Relaxed structures: LuSc2N3

In LuSc2N3, every Sc atom was replaced by Al, Y, In or Bi. Each began in the structure of LuSc2N3, and the atoms and the lattice relaxed within its symmetry.

LuY2N3 (Immm), held on the lattice of LuSc2N3, relaxed in PBE (VASP):
{"group": "Immm", "cell": {"a": 3.254, "b": 4.614, "c": 9.766}, "sites": [["Lu", "2c", 0, 0, 0.5], ["N", "2b", 0, 0.5, 0.5], ["N", "4j", 0, 0.5, 0.1629], ["Y", "4i", 0, 0, 0.1668]]}
